Relaxed structures: ScInN2

A uniaxial stress strained ScInN2 along [001]. Positive strain is tensile. Indices refer to the conventional cell of the ordered crystal (Pmmn). On the cubic axes of the simpler crystal in which Sc and In aren't told apart, [001] is of the type <110>. The atoms and the rest of the lattice relaxed, so that the only stress is the imposed one.

ScInN2 (Pmmn), relaxed in OFR2 (VASP):
{"group": "Pmmn", "origin": 2, "cell": {"a": 3.251, "b": 4.582, "c": 6.423}, "sites": [["In", "2a", 0.25, 0.25, 0.3699], ["N", "2b", 0.25, 0.75, 0.3719], ["N", "2b", 0.25, 0.75, 0.891], ["Sc", "2a", 0.25, 0.25, 0.8755]]}

ScInN2 (Pmmn), -1% uniaxial strain along [001], relaxed in r2SCAN (VASP):
{"group": "Pmmn", "origin": 2, "cell": {"a": 3.263, "b": 4.614, "c": 6.384}, "sites": [["In", "2a", 0.25, 0.25, 0.3702], ["N", "2b", 0.25, 0.75, 0.3723], ["N", "2b", 0.25, 0.75, 0.8893], ["Sc", "2a", 0.25, 0.25, 0.8749]]}

ScInN2 (Pmmn), -1% uniaxial strain along [001], relaxed in PBEsol (VASP):
{"group": "Pmmn", "origin": 2, "cell": {"a": 3.249, "b": 4.591, "c": 6.345}, "sites": [["In", "2a", 0.25, 0.25, 0.3693], ["N", "2b", 0.25, 0.75, 0.3723], ["N", "2b", 0.25, 0.75, 0.8918], ["Sc", "2a", 0.25, 0.25, 0.8749]]}

ScInN2 (Pmmn), -1% uniaxial strain along [001], relaxed in OFR2 (VASP):
{"group": "Pmmn", "origin": 2, "cell": {"a": 3.255, "b": 4.6, "c": 6.359}, "sites": [["In", "2a", 0.25, 0.25, 0.3698], ["N", "2b", 0.25, 0.75, 0.372], ["N", "2b", 0.25, 0.75, 0.8907], ["Sc", "2a", 0.25, 0.25, 0.875]]}

ScInN2 (Pmmn), -2% uniaxial strain along [001], relaxed in r2SCAN (VASP):
{"group": "Pmmn", "origin": 2, "cell": {"a": 3.266, "b": 4.632, "c": 6.319}, "sites": [["In", "2a", 0.25, 0.25, 0.3701], ["N", "2b", 0.25, 0.75, 0.3725], ["N", "2b", 0.25, 0.75, 0.8891], ["Sc", "2a", 0.25, 0.25, 0.8744]]}

ScInN2 (Pmmn), -2% uniaxial strain along [001], relaxed in PBEsol (VASP):
{"group": "Pmmn", "origin": 2, "cell": {"a": 3.253, "b": 4.608, "c": 6.281}, "sites": [["In", "2a", 0.25, 0.25, 0.3692], ["N", "2b", 0.25, 0.75, 0.3724], ["N", "2b", 0.25, 0.75, 0.8916], ["Sc", "2a", 0.25, 0.25, 0.8744]]}

ScInN2 (Pmmn), -2% uniaxial strain along [001], relaxed in OFR2 (VASP):
{"group": "Pmmn", "origin": 2, "cell": {"a": 3.259, "b": 4.617, "c": 6.295}, "sites": [["In", "2a", 0.25, 0.25, 0.3697], ["N", "2b", 0.25, 0.75, 0.3722], ["N", "2b", 0.25, 0.75, 0.8905], ["Sc", "2a", 0.25, 0.25, 0.8746]]}

ScInN2 (Pmmn), -3% uniaxial strain along [001], relaxed in r2SCAN (VASP):
{"group": "Pmmn", "origin": 2, "cell": {"a": 3.27, "b": 4.65, "c": 6.255}, "sites": [["In", "2a", 0.25, 0.25, 0.37], ["N", "2b", 0.25, 0.75, 0.3726], ["N", "2b", 0.25, 0.75, 0.8889], ["Sc", "2a", 0.25, 0.25, 0.874]]}

ScInN2 (Pmmn), -3% uniaxial strain along [001], relaxed in PBEsol (VASP):
{"group": "Pmmn", "origin": 2, "cell": {"a": 3.258, "b": 4.625, "c": 6.217}, "sites": [["In", "2a", 0.25, 0.25, 0.369], ["N", "2b", 0.25, 0.75, 0.3726], ["N", "2b", 0.25, 0.75, 0.8914], ["Sc", "2a", 0.25, 0.25, 0.8739]]}

ScInN2 (Pmmn), -3% uniaxial strain along [001], relaxed in OFR2 (VASP):
{"group": "Pmmn", "origin": 2, "cell": {"a": 3.263, "b": 4.634, "c": 6.231}, "sites": [["In", "2a", 0.25, 0.25, 0.3695], ["N", "2b", 0.25, 0.75, 0.3724], ["N", "2b", 0.25, 0.75, 0.8904], ["Sc", "2a", 0.25, 0.25, 0.8741]]}

ScInN2 (Pmmn), -3% uniaxial strain along [001], other dimensions held, relaxed in r2SCAN (VASP):
{"group": "Pmmn", "origin": 2, "cell": {"a": 3.26, "b": 4.596, "c": 6.255}, "sites": [["In", "2a", 0.25, 0.25, 0.3697], ["N", "2b", 0.25, 0.75, 0.3727], ["N", "2b", 0.25, 0.75, 0.8892], ["Sc", "2a", 0.25, 0.25, 0.874]]}

ScInN2 (Pmmn), -3% uniaxial strain along [001], other dimensions held, relaxed in PBEsol (VASP):
{"group": "Pmmn", "origin": 2, "cell": {"a": 3.246, "b": 4.573, "c": 6.217}, "sites": [["In", "2a", 0.25, 0.25, 0.3687], ["N", "2b", 0.25, 0.75, 0.3727], ["N", "2b", 0.25, 0.75, 0.8917], ["Sc", "2a", 0.25, 0.25, 0.8739]]}

ScInN2 (Pmmn), -3% uniaxial strain along [001], other dimensions held, relaxed in OFR2 (VASP):
{"group": "Pmmn", "origin": 2, "cell": {"a": 3.251, "b": 4.583, "c": 6.231}, "sites": [["In", "2a", 0.25, 0.25, 0.3692], ["N", "2b", 0.25, 0.75, 0.3725], ["N", "2b", 0.25, 0.75, 0.8906], ["Sc", "2a", 0.25, 0.25, 0.8741]]}
